Relaxed structures: MgAg2SiSSe3

In MgAg2SiSSe3, every Si atom was replaced by Ge or Sn. Each began in the structure of MgAg2SiSSe3, and the atoms and the lattice relaxed within its symmetry.

MgAg2SiSSe3 (Cm), relaxed in BLYP (VASP):
{"group": "Cm", "cell": {"a": 8.197, "b": 8.3, "c": 7.403, "beta": 123.23}, "sites": [["Ag", "4b", 0.4999, 0.2632, 0.0011], ["Mg", "2a", 0.0145, 0.5, 0.5172], ["S", "2a", 0.3852, 0.5, 0.7211], ["Se", "2a", 0.3436, 0, 0.7398], ["Se", "4b", 0.3938, 0.2722, 0.2913], ["Si", "2a", 0.0006, 0, 0.5154]]}

MgAg2GeSSe3 (Cm), relaxed in PBEsol (our DFT code):
{"group": "Cm", "cell": {"a": 8.101, "b": 8.192, "c": 7.118, "beta": 124.44}, "sites": [["Ag", "4b", 0.0005, 0.2337, 0.9993], ["Ge", "2a", 0.0007, 0, 0.5127], ["Mg", "2a", 0.0137, 0.5, 0.5219], ["S", "2a", 0.385, 0.5, 0.7368], ["Se", "2a", 0.358, 0, 0.7597], ["Se", "4b", 0.3865, 0.2645, 0.2745]]}

MgAg2GeSSe3 (Cm), relaxed in r2SCAN (our DFT code):
{"group": "Cm", "cell": {"a": 8.077, "b": 8.174, "c": 7.255, "beta": 123.57}, "sites": [["Ag", "4b", 0.0005, 0.2326, 0.0004], ["Ge", "2a", 0.0015, 0, 0.5131], ["Mg", "2a", 0.013, 0.5, 0.5199], ["S", "2a", 0.3818, 0.5, 0.7294], ["Se", "2a", 0.3547, 0, 0.7527], ["Se", "4b", 0.3896, 0.2654, 0.2813]]}

MgAg2GeSSe3 (Cm), relaxed in BLYP (VASP):
{"group": "Cm", "cell": {"a": 8.312, "b": 8.416, "c": 7.481, "beta": 123.39}, "sites": [["Ag", "4b", 0.498, 0.2638, 0.0008], ["Ge", "2a", 0.0021, 0, 0.5136], ["Mg", "2a", 0.0167, 0.5, 0.519], ["S", "2a", 0.3815, 0.5, 0.7311], ["Se", "2a", 0.3577, 0, 0.7488], ["Se", "4b", 0.3887, 0.263, 0.2822]]}

MgAg2SnSSe3 (Cm), relaxed in PBEsol (our DFT code):
{"group": "Cm", "cell": {"a": 8.252, "b": 8.343, "c": 7.27, "beta": 124.45}, "sites": [["Ag", "4b", 0.4971, 0.2651, 0.9994], ["Mg", "2a", 0.0167, 0.5, 0.5225], ["S", "2a", 0.3795, 0.5, 0.7493], ["Se", "2a", 0.3787, 0, 0.7688], ["Se", "4b", 0.3798, 0.2503, 0.2639], ["Sn", "2a", 0.0025, 0, 0.5113]]}

MgAg2SnSSe3 (Cm), relaxed in BLYP (VASP):
{"group": "Cm", "cell": {"a": 8.496, "b": 8.596, "c": 7.618, "beta": 123.71}, "sites": [["Ag", "4b", 0.4975, 0.2631, 0.0008], ["Mg", "2a", 0.017, 0.5, 0.5202], ["S", "2a", 0.3733, 0.5, 0.7415], ["Se", "2a", 0.3756, 0, 0.7579], ["Se", "4b", 0.3841, 0.2495, 0.2725], ["Sn", "2a", 0.0021, 0, 0.5123]]}

MgAg2GeSSe3 (Cm), held on the lattice of MgAg2SiSSe3, relaxed in HSE06 (our DFT code):
{"group": "Cm", "cell": {"a": 8.014, "b": 8.119, "c": 7.201, "beta": 123.45}, "sites": [["Ag", "4b", 0.0006, 0.2341, 0.0004], ["Ge", "2a", 0.0013, 0, 0.5129], ["Mg", "2a", 0.0136, 0.5, 0.5199], ["S", "2a", 0.3815, 0.5, 0.7292], ["Se", "2a", 0.354, 0, 0.7507], ["Se", "4b", 0.3899, 0.2652, 0.2825]]}

MgAg2GeSSe3 (Cm), held on the lattice of MgAg2SiSSe3, relaxed in PBEsol (our DFT code):
{"group": "Cm", "cell": {"a": 8.018, "b": 8.109, "c": 7.044, "beta": 124.39}, "sites": [["Ag", "4b", 0.0039, 0.232, 0.9991], ["Ge", "2a", 0.499, 0.5, 0.5119], ["Mg", "2a", 0.0099, 0.5, 0.5231], ["S", "2a", 0.3803, 0.5, 0.7341], ["Se", "2a", 0.3573, 0, 0.763], ["Se", "4b", 0.3885, 0.2633, 0.2741]]}

MgAg2GeSSe3 (Cm), held on the lattice of MgAg2SiSSe3, relaxed in r2SCAN (our DFT code):
{"group": "Cm", "cell": {"a": 7.997, "b": 8.095, "c": 7.183, "beta": 123.52}, "sites": [["Ag", "4b", 0.0024, 0.2312, 0.0002], ["Ge", "2a", 0.0008, 0, 0.5126], ["Mg", "2a", 0.0109, 0.5, 0.5207], ["S", "2a", 0.3792, 0.5, 0.7283], ["Se", "2a", 0.3551, 0, 0.7553], ["Se", "4b", 0.3902, 0.2643, 0.2806]]}

MgAg2GeSSe3 (Cm), held on the lattice of MgAg2SiSSe3, relaxed in BLYP (VASP):
{"group": "Cm", "cell": {"a": 8.198, "b": 8.301, "c": 7.405, "beta": 123.24}, "sites": [["Ag", "4b", 0.4987, 0.265, 0.0007], ["Ge", "2a", 0.002, 0, 0.5131], ["Mg", "2a", 0.0158, 0.5, 0.5196], ["S", "2a", 0.3803, 0.5, 0.731], ["Se", "2a", 0.3587, 0, 0.7504], ["Se", "4b", 0.3885, 0.2619, 0.2815]]}
